Relaxed structures: HfZr2CN2

In HfZr2CN2, one Hf atom in 4 was replaced by Ti or V. All runs used one cell of 24 atoms, in which the atoms and the lattice relaxed.

Ti substituting for Hf in HfZr2CN2 (P3m1), 1 in 4, relaxed in PBE (VASP):
{"group": "P3m1", "cell": {"a": 6.505, "c": 7.952}, "sites": [["C", "1b", "1/3", "2/3", 0.6712], ["C", "3d", 0.3278, 0.1639, 0.6739], ["Hf", "3d", 0.0012, 0.5006, 0.8328], ["N", "1a", 0, 0, 0.3283], ["N", "1c", "2/3", "1/3", 0.9998], ["N", "3d", 0.1661, 0.3323, 0.9992], ["N", "3d", 0.5004, 0.0007, 0.3281], ["Ti", "1a", 0, 0, 0.8227], ["Zr", "1b", "1/3", "2/3", 0.1686], ["Zr", "1c", "2/3", "1/3", 0.5041], ["Zr", "3d", 0.1661, 0.3321, 0.5033], ["Zr", "3d", 0.3308, 0.1654, 0.1645]]}

V substituting for Hf in HfZr2CN2 (P3m1), 1 in 4, relaxed in PBE (VASP):
{"group": "P3m1", "cell": {"a": 6.495, "c": 7.944}, "sites": [["C", "1b", "1/3", "2/3", 0.6715], ["C", "3d", 0.3242, 0.1621, 0.6757], ["Hf", "3d", 0.0027, 0.5013, 0.8348], ["N", "1a", 0, 0, 0.3287], ["N", "1c", "2/3", "1/3", 0.9992], ["N", "3d", 0.1676, 0.3352, 0.0001], ["N", "3d", 0.5006, 0.0012, 0.3276], ["V", "1a", 0, 0, 0.8065], ["Zr", "1b", "1/3", "2/3", 0.1722], ["Zr", "1c", "2/3", "1/3", 0.5076], ["Zr", "3d", 0.1656, 0.3313, 0.5036], ["Zr", "3d", 0.3296, 0.1648, 0.1629]]}
